Computed properties of SrCaI2Br2 (P-1)

SrCaI2Br2 was derived from SrClBr (P21/m) by replacing 50% of the Sr by Ca in an ordered pattern, then replacing Cl by I.

Structure relaxed by r2SCAN in our DFT code. Also run on that structure: the hybrid HSE06 (our DFT code). Relaxed separately: PBEsol (our DFT code).

Computing times, on virtual CPUs of a shared AMD EPYC server
Method | k-points | One run
r2SCAN (our DFT code) | 4×4×4 | 3.1 min on 2 CPUs
PBEsol (our DFT code) | 4×4×4 | 2.3 min on 1 CPU
SCAN (VASP) | 4×4×4 | not given
TASK (GPAW) | 4×4×4 | not given
HSE12 (our DFT code) | 2×2×2 | 1.7 min on 1 CPU
HSE06 (our DFT code) | 2×2×2 | 86 s on 1 CPU
One run is the wall time to compute the 12-atom cell from scratch, at fixed geometry with those k-points, plus any analysis of its bands, orbitals and charges, which differs between methods.

Spin-orbit coupling is left out of the properties listed below, though the crystal holds I. The formation energy's elemental references include the Br2 molecule and the I2 molecule.

data_SrCaI2Br2
_symmetry_space_group_name_H-M 'P-1'
_symmetry_Int_Tables_number 2
_cell_length_a 7.678
_cell_length_b 7.681
_cell_length_c 8.214
_cell_angle_alpha 72.65
_cell_angle_beta 72.7
_cell_angle_gamma 77.79
loop_
_atom_site_label
_atom_site_fract_x
_atom_site_fract_y
_atom_site_fract_z
I1 0.2744 0.0036 0.9301
I2 0.2381 0.4667 0.0842
Br1 0.5289 0.2579 0.4528
Br2 0.0113 0.7815 0.4469
Ca1 0.3099 0.0549 0.2904
Sr1 0.192 0.4375 0.7052

Band gap (eV): r2SCAN gives 3.93, HSE06 gives 4.32, PBEsol gives 3.34
Formation energy (eV/atom): r2SCAN gives −2.234, PBEsol gives −2.030
Volume per atom (Å³): r2SCAN gives 36.46, PBEsol gives 34.68
Mean static permittivity: r2SCAN gives 7.8, PBEsol gives 8.0
Bulk modulus (GPa): PBEsol gives 24
Harmonic-mean electron mass (m_e): r2SCAN gives 1.296, PBEsol gives 0.431

In r2SCAN the gap is indirect; the valence edge is mainly I p; the conduction edge is mainly Ca d and Sr d.

At 0 K, r2SCAN finds no imaginary vibration at the zone centre.